Relaxed structures: WMoSe4

Biaxial strain was applied to WMoSe4 in the (0001) plane. Positive strain is tensile. The atoms and the rest of the lattice relaxed, so that the only stress is the imposed one.

WMoSe4 (P-6m2), +0.5% biaxial strain in the (0001) plane, relaxed in PBE+D3(BJ) (VASP):
{"group": "P-6m2", "cell": {"a": 3.296, "c": 12.733}, "sites": [["Mo", "1f", "2/3", "1/3", 0.5], ["Se", "2h", "1/3", "2/3", 0.3689], ["Se", "2i", "2/3", "1/3", 0.132], ["W", "1c", "1/3", "2/3", 0]]}

WMoSe4 (P-6m2), +1.5% biaxial strain in the (0001) plane, other dimensions held, relaxed in PBE+D3(BJ) (VASP):
{"group": "P-6m2", "cell": {"a": 3.329, "c": 12.758}, "sites": [["Mo", "1f", "2/3", "1/3", 0.5], ["Se", "2h", "1/3", "2/3", 0.37], ["Se", "2i", "2/3", "1/3", 0.1309], ["W", "1c", "1/3", "2/3", 0]]}
